Relaxed structures: WMoTe4

In a sheet of WMoTe4, a fraction x of the Te atoms was replaced by S. Every composition used one cell of 6 atoms with 4 of these sites, and the atoms and the in-plane lattice relaxed.

A sheet of WMoTe3S, relaxed in PBEsol (Quantum ESPRESSO):
6
Lattice="6.2355 0 0 0 3.322 0 0 0 17.0238" pbc="T T F"
S 5.803 0 6.762
Te 2.738 1.661 6.892
Mo 5.177 1.661 8.353
W 1.156 0 8.543
Te 3.573 0 9.952
Te 0.53 1.661 10.561

A sheet of WMoTe2S2, relaxed in PBEsol (Quantum ESPRESSO):
6
Lattice="6.2142 0 0 0 3.1672 0 0 0 16.9048" pbc="T T F"
S 5.811 0 6.725
Te 2.773 1.584 6.825
Mo 5.169 1.584 8.346
W 1.128 0 8.551
Te 3.529 0 10.081
S 0.502 1.584 10.179

A sheet of WMoTeS3, relaxed in PBEsol (Quantum ESPRESSO):
6
Lattice="5.8975 0 0 0 3.1842 0 0 0 16.7858" pbc="T T F"
S 5.459 0 6.571
S 2.542 1.592 7.12
Mo 4.846 1.592 8.212
W 1.163 0 8.381
S 0.518 1.592 10.012
Te 3.42 0 10.054
